Relaxed structures: SrPt3Al2

In SrPt3Al2, one Al atom in 12 was replaced by Ge, In or Sn. All runs used one cell of 36 atoms, in which the atoms and the lattice relaxed.

SrPt3Al2 (P6/mmm), relaxed in r2SCAN (VASP):
{"group": "P6/mmm", "cell": {"a": 5.702, "c": 3.889}, "sites": [["Al", "2c", "1/3", "2/3", 0], ["Pt", "3g", 0, 0.5, 0.5], ["Sr", "1a", 0, 0, 0]]}

SrPt3Al2 (P6/mmm), relaxed in PBEsol (VASP):
{"group": "P6/mmm", "cell": {"a": 5.647, "c": 3.905}, "sites": [["Al", "2c", "1/3", "2/3", 0], ["Pt", "3g", 0, 0.5, 0.5], ["Sr", "1a", 0, 0, 0]]}

Ge substituting for Al in SrPt3Al2 (P6/mmm), 1 in 12, relaxed in r2SCAN (VASP):
{"group": "R32", "cell": {"a": 9.867, "c": 23.401}, "sites": [["Al", "3a", 0, 0, 0], ["Al", "6c", 0, 0, 0.1663], ["Al", "6c", 0, 0, 0.3336], ["Al", "9d", 0, 0.3341, 0], ["Al", "9e", 0, 0.3382, 0.5], ["Ge", "3b", 0, 0, 0.5], ["Pt", "18f", 0.0005, 0.1662, 0.7502], ["Pt", "18f", 0.0006, 0.1682, 0.4165], ["Pt", "18f", 0.001, 0.1672, 0.9168], ["Sr", "9d", 0, 0.6672, 0], ["Sr", "9e", 0, 0.6696, 0.5]]}

Ge substituting for Al in SrPt3Al2 (P6/mmm), 1 in 12, relaxed in PBEsol (VASP):
{"group": "R32", "cell": {"a": 9.78, "c": 23.464}, "sites": [["Al", "3a", 0, 0, 0], ["Al", "6c", 0, 0, 0.1663], ["Al", "6c", 0, 0, 0.3336], ["Al", "9d", 0, 0.334, 0], ["Al", "9e", 0, 0.3379, 0.5], ["Ge", "3b", 0, 0, 0.5], ["Pt", "18f", 0.0004, 0.1663, 0.7501], ["Pt", "18f", 0.0005, 0.168, 0.4166], ["Pt", "18f", 0.0009, 0.1671, 0.9168], ["Sr", "9d", 0, 0.6672, 0], ["Sr", "9e", 0, 0.6694, 0.5]]}

In substituting for Al in SrPt3Al2 (P6/mmm), 1 in 12, relaxed in r2SCAN (VASP):
{"group": "R32", "cell": {"a": 9.899, "c": 23.539}, "sites": [["Al", "3a", 0, 0, 0], ["Al", "6c", 0, 0, 0.1675], ["Al", "6c", 0, 0, 0.3315], ["Al", "9d", 0, 0.326, 0], ["Al", "9e", 0, 0.3291, 0.5], ["In", "3b", 0, 0, 0.5], ["Pt", "18f", 0.0009, 0.166, 0.9155], ["Pt", "18f", 0.0011, 0.171, 0.5884], ["Pt", "18f", 0.0019, 0.1681, 0.7506], ["Sr", "9d", 0, 0.6638, 0], ["Sr", "9e", 0, 0.6626, 0.5]]}

In substituting for Al in SrPt3Al2 (P6/mmm), 1 in 12, relaxed in PBEsol (VASP):
{"group": "R32", "cell": {"a": 9.801, "c": 23.636}, "sites": [["Al", "3a", 0, 0, 0], ["Al", "6c", 0, 0, 0.1674], ["Al", "6c", 0, 0, 0.3314], ["Al", "9d", 0, 0.3263, 0], ["Al", "9e", 0, 0.3288, 0.5], ["In", "3b", 0, 0, 0.5], ["Pt", "18f", 0.0008, 0.1661, 0.9156], ["Pt", "18f", 0.001, 0.1705, 0.5882], ["Pt", "18f", 0.0017, 0.168, 0.7506], ["Sr", "9d", 0, 0.664, 0], ["Sr", "9e", 0, 0.6626, 0.5]]}

Sn substituting for Al in SrPt3Al2 (P6/mmm), 1 in 12, relaxed in r2SCAN (VASP):
{"group": "R32", "cell": {"a": 9.894, "c": 23.562}, "sites": [["Al", "3a", 0, 0, 0], ["Al", "6c", 0, 0, 0.1674], ["Al", "6c", 0, 0, 0.3315], ["Al", "9d", 0, 0.3261, 0], ["Al", "9e", 0, 0.3302, 0.5], ["Pt", "18f", 0.0007, 0.1707, 0.588], ["Pt", "18f", 0.001, 0.1662, 0.9155], ["Pt", "18f", 0.0015, 0.1678, 0.7507], ["Sn", "3b", 0, 0, 0.5], ["Sr", "9d", 0, 0.6642, 0], ["Sr", "9e", 0, 0.6617, 0.5]]}

Sn substituting for Al in SrPt3Al2 (P6/mmm), 1 in 12, relaxed in PBEsol (VASP):
{"group": "R32", "cell": {"a": 9.806, "c": 23.624}, "sites": [["Al", "3a", 0, 0, 0], ["Al", "6c", 0, 0, 0.1673], ["Al", "6c", 0, 0, 0.3316], ["Al", "9d", 0, 0.3266, 0], ["Al", "9e", 0, 0.3303, 0.5], ["Pt", "18f", 0.0006, 0.1704, 0.5877], ["Pt", "18f", 0.001, 0.1663, 0.9156], ["Pt", "18f", 0.0014, 0.1677, 0.7507], ["Sn", "3b", 0, 0, 0.5], ["Sr", "9d", 0, 0.6644, 0], ["Sr", "9e", 0, 0.6618, 0.5]]}
